Relaxed structures from a DFT study of S on O's site in TiO2 (P42/mnm)

They can include metastable forms and reference structures, such as a clean host or a free molecule. Learned potentials proposed many of the starting structures, and made any amorphous part.

A periodic cell (O127STi64, charge +6), relaxed in r2SCAN:
192
Lattice="-9.1927 -9.1927 0 9.1927 -9.1927 0 0 -9.1927 11.8124" pbc="T T T"
O -1.445 -15.097 0.009
Ti -4.61 -13.74 0.019
O -3.194 -12.392 -0.001
O 5.993 -12.332 0.019
O -5.972 -10.648 0.009
O 3.183 -10.565 0.004
Ti -4.577 -9.34 0.027
Ti -0.008 -9.171 0.009
O 1.38 -7.779 0
O -1.41 -5.992 0.02
Ti -0.056 -13.686 0.108
Ti 4.575 -13.551 0.064
Ti -0.075 -0.257 0.089
O -0.787 -17.429 1.399
Ti -2.234 -16.095 1.449
O 0.937 -14.728 1.401
O -5.567 -8.307 1.43
O -0.968 -8.29 1.445
Ti 2.312 -6.865 1.449
O -3.715 -14.695 1.462
O -5.505 -12.894 1.483
O -0.885 -12.872 1.509
O 3.666 -12.844 1.518
Ti -6.875 -11.539 1.513
Ti -2.318 -11.473 1.466
Ti 2.269 -11.414 1.479
O -8.242 -10.057 1.467
O -3.668 -10.064 1.496
O 0.876 -10.064 1.472
O 5.496 -10.076 1.471
O 3.712 -8.257 1.461
Ti -2.408 -6.832 1.488
O 0.89 -5.467 1.47
O -3.701 -5.408 1.481
O -0.92 -3.661 1.465
Ti 2.467 -15.931 1.61
Ti 6.898 -11.45 1.579
O -3.174 -16.981 2.936
O 1.442 -16.929 2.921
O -1.383 -15.183 2.941
Ti -4.568 -13.824 2.934
O -3.196 -12.38 2.939
O 1.395 -12.386 2.947
O -5.999 -10.586 2.94
O -1.395 -10.575 2.94
O 3.183 -10.564 2.942
O 7.81 -10.537 2.945
Ti 4.614 -9.163 2.925
Ti -0.044 -9.141 2.909
O -3.25 -7.755 2.941
O 1.381 -7.771 2.935
O -1.435 -5.981 2.918
Ti -0.039 -4.574 2.913
Ti 0.076 -18.301 3.002
O 3.244 -15.143 2.999
Ti 0.038 -13.804 3.025
Ti 4.647 -13.693 2.999
O -7.816 -12.369 2.955
O 6 -12.339 2.971
Ti -4.654 -9.15 2.979
O 3.192 -5.983 2.957
O 0.902 -19.229 4.426
O 3.675 -17.472 4.435
O -0.889 -17.444 4.421
Ti -2.302 -16.072 4.408
O -3.689 -14.666 4.422
O 0.897 -14.693 4.446
O 5.51 -14.654 4.428
O -5.497 -12.866 4.412
O -0.902 -12.893 4.412
O 3.701 -12.865 4.441
O 8.282 -12.877 4.425
Ti -6.89 -11.484 4.441
Ti -2.3 -11.453 4.37
Ti 2.282 -11.47 4.41
O -3.708 -10.068 4.41
O 5.49 -10.062 4.433
O 0.897 -10.049 4.414
O -0.904 -8.255 4.411
O 3.677 -8.274 4.415
Ti -2.31 -6.868 4.439
Ti 2.271 -6.901 4.369
O 0.893 -5.491 4.402
Ti 2.265 -16.11 4.539
Ti 6.919 -11.428 4.486
Ti -4.57 -13.728 5.846
Ti 0.027 -9.108 5.826
Ti 0.031 -4.609 5.831
O 1.382 -21.558 5.893
O -1.395 -19.759 5.915
O 3.186 -19.757 5.909
Ti 4.609 -18.371 5.921
Ti -0.055 -18.34 5.93
O -3.239 -16.953 5.9
O 1.378 -16.968 5.939
O 5.998 -16.972 5.895
O -5.975 -15.161 5.903
O -1.43 -15.179 5.927
O 3.196 -15.177 5.907
Ti -0.048 -13.782 5.941
Ti 4.62 -13.807 5.903
O 1.382 -12.38 5.89
O 5.993 -12.367 5.901
O -3.194 -12.345 5.889
O -1.383 -10.554 5.879
O 3.193 -10.588 5.906
Ti 4.54 -9.154 5.863
O 1.413 -7.742 5.939
O -1.386 -5.998 5.905
O -0.914 -22.062 7.331
Ti -6.793 -15.981 7.319
O -5.526 -12.842 7.333
Ti 2.318 -11.555 7.332
Ti -2.283 -11.427 7.278
O 0.932 -10.082 7.349
Ti -2.344 -20.673 7.398
Ti 2.257 -20.615 7.371
O -3.675 -19.259 7.356
O 0.874 -19.254 7.375
O -5.548 -17.502 7.407
O -0.968 -17.481 7.403
O 3.711 -17.453 7.391
Ti 2.307 -16.058 7.438
Ti 6.922 -16.105 7.394
Ti -2.411 -16.039 7.366
O -8.257 -14.652 7.398
O 0.893 -14.661 7.386
O 5.483 -14.693 7.388
O -3.691 -14.597 7.364
O -0.912 -12.852 7.381
O 3.689 -12.892 7.372
O -3.686 -10.068 7.379
O -0.874 -8.306 7.404
Ti -0.081 -22.884 8.728
Ti 0.001 -9.396 8.721
O -1.385 -19.8 8.85
O 3.18 -19.756 8.845
Ti -4.596 -18.519 8.812
Ti -0.007 -18.369 8.836
O -1.413 -15.181 8.828
O 7.764 -15.133 8.834
Ti 4.578 -13.76 8.829
Ti -4.626 -13.574 8.77
O -3.192 -12.336 8.817
O 3.208 -10.638 8.838
O -3.198 -21.586 8.854
O 1.39 -21.583 8.864
Ti 4.58 -18.366 8.865
O 1.381 -16.971 8.862
O 6.063 -17.006 8.901
O -7.902 -16.882 8.95
O -5.825 -15.189 8.872
O 3.184 -15.162 8.873
Ti 0.005 -13.756 8.859
O 1.362 -12.354 8.861
O -1.409 -10.556 8.892
O -3.418 -16.84 8.972
O 0.78 -24.127 10.294
O -0.847 -22.094 10.327
O 3.7 -22.012 10.327
Ti -2.239 -20.69 10.334
Ti 2.241 -20.646 10.327
O -3.648 -19.301 10.328
O 0.884 -19.259 10.331
O 5.472 -19.299 10.331
O -5.591 -17.695 10.336
O -0.939 -17.493 10.331
O 3.706 -17.455 10.335
Ti -5.004 -15.974 10.347
Ti -2.118 -16.044 10.329
Ti 6.777 -15.941 10.336
O 0.876 -14.673 10.331
O 5.455 -14.665 10.332
O -3.685 -14.592 10.337
O -0.942 -12.877 10.333
O 3.679 -12.879 10.329
Ti -2.372 -11.542 10.303
Ti 2.307 -11.509 10.332
O 8.671 -17.12 10.407
S -8.26 -16.427 10.358
Ti 2.289 -16.075 10.353
O 0.916 -10.009 10.355
O -3.426 -16.84 11.681
O 1.399 -21.589 11.795
O -1.383 -19.8 11.81
O 7.753 -19.767 11.794
Ti 4.595 -18.378 11.796
O 6.077 -17.013 11.769
O -5.865 -15.203 11.79
O 3.183 -15.159 11.803
Ti 0.012 -13.76 11.804
O 1.363 -12.357 11.803

A periodic cell (O127STi64, charge +5, atomic moments summing to 0.8 μB), relaxed in r2SCAN:
192
Lattice="-9.1927 -9.1927 0 9.1927 -9.1927 0 0 -9.1927 11.8124" pbc="T T T"
O 5.99 -12.335 0.021
O -5.954 -10.653 0.003
O -1.374 -10.621 0.001
O 3.185 -10.579 0.004
Ti -4.555 -9.347 0.032
Ti -0.019 -9.189 0.024
O 6.001 -7.788 0.002
O -5.825 -6.002 0.03
O -1.404 -5.997 0.019
Ti -0.052 -13.711 0.104
Ti 4.567 -13.549 0.081
O -0.819 -17.426 1.412
O 0.955 -14.736 1.406
O -8.238 -10.009 1.415
O -5.558 -8.312 1.43
Ti 2.299 -6.876 1.444
Ti -2.259 -16.073 1.453
O -3.693 -14.679 1.465
O -5.511 -12.893 1.468
O -0.893 -12.898 1.502
O 3.67 -12.845 1.532
Ti -6.895 -11.506 1.492
Ti -2.319 -11.494 1.461
Ti 2.266 -11.419 1.478
O -3.656 -10.07 1.502
O 0.881 -10.063 1.48
O 5.501 -10.081 1.471
O -0.972 -8.296 1.451
O 3.691 -8.278 1.472
Ti -2.394 -6.832 1.491
O 0.894 -5.47 1.466
O -3.683 -5.4 1.495
O -0.923 -3.678 1.466
Ti 2.484 -15.932 1.644
Ti 6.91 -11.446 1.571
Ti 0.108 -18.329 2.923
O -3.182 -16.982 2.935
O 1.451 -16.927 2.93
O -1.383 -15.182 2.944
Ti -4.594 -13.795 2.914
O -7.823 -12.359 2.94
O -3.195 -12.378 2.942
O 1.389 -12.389 2.95
O -5.997 -10.583 2.937
O -1.388 -10.587 2.939
O 7.824 -10.546 2.941
Ti 4.617 -9.178 2.925
Ti -0.057 -9.147 2.946
O -3.249 -7.756 2.942
O 1.376 -7.772 2.936
O -1.424 -5.99 2.924
O 3.195 -5.991 2.946
Ti -0.031 -4.576 2.911
O 3.259 -15.144 3.026
Ti 0.039 -13.807 3.025
Ti 4.681 -13.706 3.027
O 6.008 -12.335 2.975
O 3.185 -10.571 2.95
Ti -4.649 -9.155 2.982
O 0.907 -19.229 4.414
O 3.675 -17.48 4.437
O -0.888 -17.45 4.403
Ti -2.296 -16.086 4.401
O -3.692 -14.666 4.409
O 0.902 -14.694 4.449
O 5.515 -14.65 4.447
O -5.502 -12.869 4.405
O -0.899 -12.899 4.413
O 3.699 -12.861 4.448
O 8.287 -12.881 4.422
Ti -6.902 -11.472 4.431
Ti -2.294 -11.454 4.372
Ti 2.284 -11.474 4.41
O -3.701 -10.071 4.41
O 0.898 -10.054 4.419
O 5.497 -10.066 4.432
O -0.904 -8.269 4.433
O 3.68 -8.281 4.414
Ti -2.298 -6.887 4.443
Ti 2.28 -6.905 4.354
O 0.902 -5.49 4.4
Ti 6.931 -11.432 4.484
Ti 2.269 -16.115 4.551
Ti -4.555 -13.736 5.828
Ti 0.035 -4.618 5.831
O 1.377 -21.555 5.886
O -1.384 -19.766 5.913
O 3.188 -19.765 5.899
Ti 4.604 -18.385 5.924
Ti -0.067 -18.328 5.892
O -3.24 -16.956 5.899
O 1.375 -16.969 5.94
O 5.987 -16.971 5.895
O -5.966 -15.169 5.887
O -1.426 -15.183 5.924
O 3.198 -15.182 5.917
Ti -0.041 -13.787 5.943
Ti 4.59 -13.774 5.935
O -3.193 -12.352 5.882
O 1.371 -12.371 5.901
O 5.997 -12.363 5.899
O -1.375 -10.572 5.885
O 3.188 -10.583 5.908
Ti 0.056 -9.151 5.895
Ti 4.543 -9.163 5.863
O 1.418 -7.75 5.93
O -1.386 -5.994 5.9
O -0.915 -22.079 7.336
Ti -6.788 -16.003 7.284
O -5.533 -12.85 7.325
Ti 2.275 -11.506 7.346
Ti -2.278 -11.443 7.285
Ti -2.334 -20.686 7.396
Ti 2.242 -20.621 7.368
O -3.661 -19.264 7.351
O 0.881 -19.251 7.367
O -5.54 -17.512 7.406
O -0.971 -17.486 7.397
O 3.691 -17.475 7.381
Ti 2.31 -16.067 7.443
Ti 6.884 -16.074 7.382
Ti -2.412 -16.032 7.359
O -8.246 -14.653 7.386
O 0.896 -14.666 7.388
O 5.496 -14.675 7.385
O -3.688 -14.601 7.36
O -0.918 -12.871 7.383
O 3.679 -12.888 7.386
O -3.688 -10.078 7.378
O 0.922 -10.043 7.405
O -0.903 -8.297 7.385
Ti -0.076 -22.91 8.728
O -1.375 -19.812 8.849
O 3.183 -19.771 8.845
Ti -4.571 -18.53 8.812
Ti -0.017 -18.383 8.82
O -5.813 -15.204 8.85
O -1.408 -15.189 8.827
Ti -4.642 -13.576 8.764
O -3.205 -12.346 8.82
O 3.224 -10.643 8.842
Ti -0.129 -9.293 8.823
O -3.191 -21.584 8.854
O 1.382 -21.577 8.856
Ti 4.577 -18.378 8.863
O 1.374 -16.972 8.863
O 5.994 -16.979 8.854
O -7.924 -16.842 8.948
O 3.189 -15.179 8.873
O 7.803 -15.178 8.851
Ti 0.01 -13.763 8.86
Ti 4.579 -13.773 8.87
O 1.36 -12.357 8.867
O -1.412 -10.608 8.872
O -3.417 -16.846 8.973
O 0.893 -24.021 10.3
O -0.848 -22.114 10.328
O 3.687 -22.032 10.33
Ti -2.237 -20.712 10.334
Ti 2.236 -20.64 10.327
O -3.627 -19.306 10.329
O 0.884 -19.26 10.332
O 5.488 -19.286 10.332
O -5.564 -17.716 10.335
O -0.942 -17.503 10.332
O 3.686 -17.477 10.333
O 8.286 -17.478 10.343
S -7.795 -16.255 10.342
Ti -2.116 -16.055 10.329
Ti 2.275 -16.093 10.35
Ti 6.854 -16.067 10.327
O 0.88 -14.677 10.332
O 5.485 -14.681 10.33
O -3.691 -14.603 10.338
O -0.945 -12.892 10.332
O 3.683 -12.887 10.332
Ti -2.381 -11.552 10.306
Ti 2.283 -11.472 10.326
Ti -5.012 -15.973 10.354
O 0.946 -10.002 10.351
O -3.424 -16.845 11.688
O -1.396 -24.356 11.79
O -3.188 -21.586 11.81
O 1.392 -21.588 11.804
Ti 4.587 -18.365 11.803
O 1.372 -16.974 11.811
O 3.187 -15.18 11.803
Ti 0.013 -13.755 11.801
Ti 4.59 -13.782 11.802
O 1.363 -12.357 11.798
O -1.423 -10.621 11.799
Ti -0.171 -9.35 11.792

A periodic cell (O51STi26, charge +6), relaxed in HSE06:
78
Lattice="9.1927 0 -2.9531 0 4.5963 -8.8593 4.5963 9.1927 0" pbc="T T T"
O 8.356 5.443 -10.403
O 10.067 8.227 -10.373
Ti 7.109 6.805 -10.337
O 8.278 10.05 -10.296
O 10.125 12.837 -10.33
Ti 11.443 11.435 -10.178
O 5.798 6.119 -8.982
O 10.608 6.018 -8.887
Ti 4.672 4.441 -8.829
Ti 9.289 4.579 -8.843
O 7.798 7.737 -8.847
O 3.327 7.771 -8.843
Ti 9.227 9.1 -8.805
Ti 4.619 9.42 -8.807
O 10.566 10.544 -8.81
O 6.004 10.653 -8.83
O 7.828 12.331 -8.839
O 12.376 12.325 -8.836
Ti 4.479 13.421 -8.786
O 8.239 5.442 -7.457
O 0.925 3.682 -7.39
O 3.641 5.476 -7.419
Ti 6.755 7.011 -7.399
O 5.515 8.385 -7.357
O 8.295 10.057 -7.368
Ti 7.005 11.446 -7.365
O 5.472 3.705 -7.336
Ti 11.35 6.845 -7.344
Ti 2.461 7.065 -7.253
O 10.063 8.272 -7.349
O 12.892 10.043 -7.327
O 3.695 10.101 -7.336
Ti 11.532 11.414 -7.304
Ti 8.98 4.622 -6.027
Ti 4.551 4.73 -5.978
O 3.198 3.203 -5.85
O 7.692 3.207 -5.893
O 10.534 5.93 -5.893
O 5.972 6.026 -5.926
O 3.194 7.814 -5.874
O 7.769 7.763 -5.926
Ti 4.708 9.355 -5.869
Ti 9.152 9.233 -5.848
O 6.031 10.64 -5.843
O 10.588 10.573 -5.825
O 9.874 3.396 -4.468
Ti 6.978 6.848 -4.482
Ti 2.416 2.415 -4.398
Ti 6.625 2.487 -4.376
O 0.893 3.723 -4.408
O 5.455 3.811 -4.428
O 3.654 5.542 -4.437
O 8.297 5.454 -4.433
Ti 11.308 6.745 -4.394
O 5.495 8.291 -4.426
O 10.062 8.258 -4.426
O 8.257 10.056 -4.39
O 8.646 1.17 -4.338
Ti 4.518 8.907 -3.051
Ti 4.569 4.863 -2.975
O 7.815 7.729 -2.96
Ti 9.209 9.062 -2.961
O 1.247 1.463 -2.858
O 5.823 1.502 -2.852
O 3.354 3.181 -2.923
O 7.703 3.211 -2.932
O 10.547 5.902 -2.946
O 5.994 6.048 -2.941
O 3.131 7.75 -2.915
O 12.312 7.725 -2.946
Ti 9.087 4.641 -2.828
O 3.653 0.689 -1.464
O 3.68 5.551 -1.45
Ti 6.921 6.955 -1.48
O 5.482 8.291 -1.451
S 0.88 1.902 -1.448
Ti 4.141 2.422 -1.426
O 5.454 3.767 -1.449

A periodic cell (O51STi26, charge +5, net moment 1 μB), relaxed in HSE06:
78
Lattice="9.1927 0 -2.9531 0 4.5963 -8.8593 4.5963 9.1927 0" pbc="T T T"
O 8.316 5.456 -10.379
O 10.089 8.242 -10.377
Ti 7.099 6.852 -10.338
O 8.266 10.045 -10.301
O 10.14 12.841 -10.328
Ti 11.47 11.42 -10.192
O 5.803 6.118 -8.971
Ti 9.328 4.546 -8.901
O 10.617 6.023 -8.895
O 7.795 7.742 -8.851
Ti 4.678 4.451 -8.817
O 3.376 7.782 -8.799
Ti 9.222 9.137 -8.814
Ti 4.592 9.427 -8.784
O 10.569 10.553 -8.813
O 5.997 10.658 -8.848
O 7.834 12.337 -8.843
O 12.384 12.322 -8.847
O 8.221 5.448 -7.456
O 0.927 3.726 -7.427
O 3.657 5.473 -7.406
Ti 6.769 6.992 -7.407
O 10.061 8.268 -7.362
O 8.274 10.055 -7.384
Ti 6.938 11.496 -7.408
O 5.514 3.718 -7.343
Ti 11.338 6.844 -7.327
O 5.537 8.387 -7.345
O 3.697 10.081 -7.321
O 12.872 10.059 -7.343
Ti 11.529 11.452 -7.322
Ti 2.482 7.069 -7.217
Ti 8.961 4.644 -6.045
O 3.215 3.2 -5.884
O 7.748 3.156 -5.872
Ti 4.591 4.706 -5.943
O 10.518 5.934 -5.901
O 5.969 6.045 -5.917
O 7.769 7.767 -5.923
Ti 9.121 9.244 -5.883
O 10.539 10.599 -5.882
O 6.028 10.651 -5.855
O 3.221 7.807 -5.843
Ti 4.764 9.279 -5.801
Ti 2.424 2.402 -4.463
O 10.011 3.551 -4.472
Ti 6.946 6.905 -4.469
Ti 6.699 2.352 -4.398
O 0.903 3.737 -4.431
O 5.503 3.778 -4.437
O 3.664 5.509 -4.439
O 8.275 5.457 -4.439
Ti 11.323 6.716 -4.396
O 5.504 8.337 -4.369
O 10.083 8.267 -4.44
O 8.254 10.049 -4.4
O 12.783 9.997 -4.377
O 3.372 3.169 -2.958
O 7.762 3.153 -2.972
Ti 4.621 4.823 -3.009
O 7.822 7.737 -2.953
Ti 13.519 8.947 -2.985
Ti 9.253 9.037 -2.977
O 1.218 1.533 -2.858
O 10.537 5.912 -2.946
O 5.999 6.059 -2.933
O 3.131 7.71 -2.937
O 12.322 7.665 -2.944
Ti 4.36 9.035 -2.937
O 5.794 1.503 -2.834
Ti 9.06 4.656 -2.834
O 3.67 0.674 -1.462
S 1.327 2.133 -1.474
O 5.469 3.747 -1.464
O 3.669 5.507 -1.463
Ti 6.865 7.016 -1.488
Ti 4.123 2.423 -1.439
O 5.492 8.344 -1.446

A periodic cell (O51STi26, charge +4), relaxed in HSE06:
78
Lattice="9.1927 0 -2.9531 0 4.5963 -8.8593 4.5963 9.1927 0" pbc="T T T"
O 8.299 5.468 -10.364
O 10.076 8.231 -10.358
Ti 7.026 6.852 -10.329
O 8.277 10.038 -10.312
O 10.142 12.837 -10.329
Ti 11.492 11.418 -10.197
Ti 9.307 4.578 -8.886
O 10.607 6.017 -8.864
O 5.86 6.061 -8.908
O 7.77 7.751 -8.859
Ti 4.706 4.455 -8.816
Ti 9.197 9.15 -8.839
Ti 4.621 9.396 -8.78
O 10.573 10.549 -8.82
O 6.008 10.647 -8.849
O 7.836 12.33 -8.842
O 12.376 12.333 -8.84
O 3.342 7.813 -8.718
O 0.928 3.748 -7.421
O 8.247 5.447 -7.419
O 3.649 5.461 -7.403
Ti 6.793 6.952 -7.399
O 10.05 8.27 -7.363
O 8.268 10.057 -7.382
Ti 6.928 11.534 -7.398
O 5.503 3.702 -7.334
Ti 11.347 6.877 -7.292
O 5.544 8.368 -7.34
O 3.714 10.089 -7.322
O 12.878 10.062 -7.35
Ti 11.523 11.442 -7.322
Ti 2.46 7.049 -7.197
Ti 9.007 4.592 -6.008
O 7.744 3.15 -5.878
O 3.199 3.191 -5.875
Ti 4.569 4.688 -5.933
O 10.54 5.937 -5.889
O 5.969 6.035 -5.909
O 7.779 7.756 -5.912
Ti 9.11 9.247 -5.898
O 6.013 10.639 -5.875
O 10.534 10.595 -5.885
O 3.216 7.811 -5.836
Ti 4.758 9.252 -5.813
Ti 6.949 6.892 -4.467
Ti 6.706 2.344 -4.392
Ti 2.37 2.359 -4.449
O 9.99 3.563 -4.431
O 0.887 3.712 -4.432
O 5.506 3.776 -4.441
O 3.679 5.525 -4.441
O 8.285 5.454 -4.434
Ti 11.356 6.728 -4.384
O 5.514 8.335 -4.369
O 10.087 8.264 -4.44
O 8.243 10.032 -4.395
O 12.77 9.996 -4.39
O 3.338 3.223 -3.055
Ti 4.62 4.809 -3.01
O 7.824 7.731 -2.952
Ti 9.267 9.036 -2.987
Ti 13.538 9.001 -2.992
O 5.821 1.469 -2.87
O 7.728 3.16 -2.95
Ti 9.091 4.622 -2.87
O 10.553 5.92 -2.938
O 6.01 6.042 -2.928
O 3.142 7.725 -2.93
O 12.34 7.69 -2.938
Ti 4.399 9.08 -2.93
O 1.222 1.516 -2.834
O 3.675 0.66 -1.451
Ti 3.877 2.442 -1.459
O 5.377 3.692 -1.458
O 3.674 5.501 -1.454
Ti 6.877 7.003 -1.485
S 1.453 2.136 -1.414
O 5.492 8.333 -1.445

A periodic cell (O51STi26, charge +3, net moment 1 μB), relaxed in HSE06:
78
Lattice="9.1927 0 -2.9531 0 4.5963 -8.8593 4.5963 9.1927 0" pbc="T T T"
S 10.097 6.601 -11.461
O 10.066 7.945 -10.642
Ti 6.828 6.98 -10.351
O 8.256 5.446 -10.315
O 8.317 10.047 -10.328
O 10.075 12.863 -10.344
Ti 11.438 11.331 -10.233
Ti 4.747 4.557 -8.869
Ti 9.341 4.759 -8.863
O 5.998 5.992 -8.861
O 3.284 7.759 -8.899
O 7.784 7.782 -8.869
O 10.573 10.482 -8.853
O 6.006 10.62 -8.86
O 12.336 12.297 -8.88
O 7.818 12.38 -8.863
Ti 4.71 9.242 -8.834
Ti 9 9.263 -8.706
O 0.897 3.747 -7.44
O 5.518 3.67 -7.384
O 3.77 5.452 -7.385
O 8.32 5.481 -7.424
Ti 6.953 6.805 -7.373
O 5.458 8.278 -7.362
O 10.043 8.291 -7.381
O 3.697 10.049 -7.383
O 8.255 10.088 -7.358
Ti 11.56 11.5 -7.394
Ti 6.886 11.645 -7.426
Ti 2.826 6.953 -7.287
Ti 11.453 6.975 -7.333
O 12.94 10.103 -7.333
O 3.198 3.191 -5.917
O 7.794 3.153 -5.905
Ti 9.211 4.431 -5.949
O 1.5 6.016 -5.898
O 6.012 5.997 -5.914
O 10.588 5.981 -5.935
O 7.777 7.784 -5.919
Ti 4.671 9.245 -5.897
O 5.996 10.623 -5.939
O 10.571 10.573 -5.897
Ti 4.648 4.504 -5.835
O 3.237 7.889 -5.771
Ti 9.284 9.175 -5.82
Ti 2.285 2.202 -4.499
O 0.89 3.681 -4.474
O 10.116 3.743 -4.48
O 8.262 5.488 -4.492
Ti 11.414 6.737 -4.473
Ti 6.86 6.978 -4.504
Ti 6.846 2.235 -4.404
O 5.515 3.707 -4.418
O 3.752 5.504 -4.45
O 5.522 8.334 -4.402
O 10.067 8.264 -4.408
O 12.831 10.02 -4.415
O 8.279 10.063 -4.427
O 3.253 3.229 -3.052
Ti 9.037 4.765 -3.058
O 7.757 3.175 -2.975
Ti 4.643 4.769 -2.972
O 1.445 1.45 -2.921
O 5.976 1.392 -2.944
O 10.542 5.921 -2.943
O 6.006 6.037 -2.933
O 12.295 7.67 -2.943
O 3.188 7.76 -2.909
O 7.798 7.778 -2.946
Ti 13.482 8.932 -2.941
Ti 4.59 9.241 -2.919
Ti 9.167 9.173 -2.912
Ti 2.535 2.44 -1.669
O 3.689 0.898 -1.466
O 5.504 3.724 -1.483
O 3.684 5.467 -1.473
Ti 6.89 6.993 -1.493
O 5.499 8.35 -1.398

A periodic cell (O51STi26, charge +2), relaxed in HSE06:
78
Lattice="9.1927 0 -2.9531 0 4.5963 -8.8593 4.5963 9.1927 0" pbc="T T T"
O 10.099 7.783 -10.812
Ti 6.874 6.962 -10.357
O 8.185 5.417 -10.287
O 8.341 10.02 -10.334
Ti 11.444 11.334 -10.253
O 10.072 12.867 -10.332
Ti 9.299 4.773 -8.854
O 3.34 7.793 -8.888
O 7.785 7.788 -8.871
O 10.568 10.48 -8.86
O 6.024 10.618 -8.865
O 12.331 12.298 -8.866
O 7.809 12.393 -8.853
Ti 4.754 4.559 -8.845
O 5.978 6.013 -8.849
O 10.67 6.018 -8.842
Ti 4.737 9.242 -8.831
S 1.078 6.4 -8.724
Ti 8.998 9.282 -8.687
O 0.852 3.713 -7.411
O 5.512 3.678 -7.38
O 3.771 5.476 -7.38
O 8.297 5.498 -7.427
Ti 6.93 6.827 -7.368
O 5.485 8.3 -7.351
O 10.032 8.303 -7.379
O 3.714 10.065 -7.384
Ti 11.57 11.491 -7.397
Ti 6.86 11.657 -7.398
Ti 2.766 6.968 -7.302
Ti 11.44 6.967 -7.338
O 8.243 10.097 -7.344
O 12.937 10.1 -7.33
O 3.189 3.213 -5.928
O 7.782 3.153 -5.905
Ti 9.205 4.463 -5.929
O 6.013 6.001 -5.908
O 10.57 6.01 -5.936
O 7.778 7.78 -5.901
Ti 4.671 9.262 -5.874
O 5.998 10.626 -5.923
O 10.555 10.576 -5.903
Ti 4.615 4.529 -5.839
O 3.206 7.901 -5.788
Ti 9.26 9.18 -5.805
O 0.871 3.691 -4.475
O 10.133 3.795 -4.529
O 3.747 5.524 -4.451
O 8.261 5.469 -4.461
Ti 11.456 6.759 -4.479
Ti 6.865 6.952 -4.486
Ti 2.263 2.246 -4.447
Ti 6.833 2.24 -4.419
O 5.504 3.715 -4.426
O 5.512 8.319 -4.402
O 10.063 8.269 -4.402
O 12.797 10.006 -4.438
O 8.282 10.068 -4.417
O 3.228 3.257 -3.078
Ti 9.103 4.694 -3.054
O 7.75 3.155 -2.989
Ti 4.643 4.741 -2.968
O 1.445 1.442 -2.938
O 5.963 1.393 -2.945
O 10.558 5.904 -2.929
O 6.001 6.04 -2.923
O 12.275 7.686 -2.944
O 3.19 7.755 -2.904
O 7.797 7.781 -2.936
Ti 13.474 8.994 -2.902
Ti 4.627 9.239 -2.891
Ti 9.182 9.175 -2.92
Ti 2.589 2.428 -1.6
O 3.693 0.909 -1.468
O 5.509 3.726 -1.495
O 3.691 5.473 -1.472
Ti 6.911 6.983 -1.481
O 5.499 8.362 -1.385

A periodic cell (O51STi26, charge +1, net moment 1 μB), relaxed in HSE06:
78
Lattice="9.1927 0 -2.9531 0 4.5963 -8.8593 4.5963 9.1927 0" pbc="T T T"
O 8.244 5.41 -10.339
Ti 6.876 6.923 -10.348
O 10.14 8.292 -10.333
O 8.296 10.055 -10.329
Ti 11.374 11.397 -10.253
O 10.076 12.865 -10.331
Ti 4.643 4.674 -8.858
Ti 9.343 4.679 -8.869
S 1.439 5.842 -8.878
O 6.023 5.994 -8.859
O 10.639 6.017 -8.853
O 3.256 7.837 -8.855
O 7.809 7.752 -8.874
O 6.022 10.598 -8.868
O 12.34 12.318 -8.871
O 7.772 12.423 -8.869
Ti 9.116 9.176 -8.82
Ti 4.69 9.267 -8.843
O 10.58 10.548 -8.814
O 5.501 3.704 -7.383
O 3.763 5.541 -7.38
O 8.307 5.46 -7.388
Ti 6.899 6.888 -7.365
O 5.515 8.294 -7.381
O 10.081 8.273 -7.374
O 3.699 10.033 -7.359
O 8.3 10.066 -7.386
O 12.93 10.086 -7.362
Ti 11.54 11.537 -7.405
Ti 6.915 11.572 -7.4
O 5.432 12.82 -7.374
Ti 2.45 7.185 -7.265
O 3.198 3.207 -5.951
Ti 9.137 4.534 -5.953
O 7.809 3.153 -5.895
Ti 4.572 4.584 -5.936
O 10.584 5.948 -5.92
O 6.027 6.009 -5.904
O 7.802 7.765 -5.91
Ti 9.264 9.196 -5.907
Ti 4.659 9.263 -5.885
O 6.031 10.584 -5.929
O 10.593 10.579 -5.893
O 3.271 7.82 -5.764
O 0.887 3.683 -4.455
Ti 11.388 6.776 -4.451
Ti 6.907 6.921 -4.475
Ti 2.301 2.207 -4.442
Ti 6.816 2.289 -4.425
O 5.533 3.711 -4.45
O 10.143 3.694 -4.439
O 3.737 5.497 -4.436
O 8.299 5.454 -4.437
Ti 2.326 6.902 -4.351
O 5.528 8.305 -4.397
O 10.084 8.259 -4.422
O 12.85 10.011 -4.415
O 8.305 10.059 -4.44
O 3.268 3.216 -3.114
O 1.444 1.429 -2.975
O 6.002 1.388 -2.96
O 7.813 3.141 -2.952
Ti 9.123 4.609 -2.956
Ti 4.679 4.698 -2.98
O 6.036 5.994 -2.959
O 10.54 5.933 -2.946
O 12.298 7.596 -2.942
O 3.165 7.747 -2.915
O 7.798 7.79 -2.939
Ti 13.426 8.977 -2.933
Ti 4.644 9.224 -2.933
Ti 9.181 9.175 -2.937
Ti 2.488 2.597 -1.59
O 3.766 0.943 -1.489
O 5.509 3.69 -1.486
O 3.696 5.434 -1.496
Ti 6.883 6.972 -1.486
O 5.433 8.216 -1.491
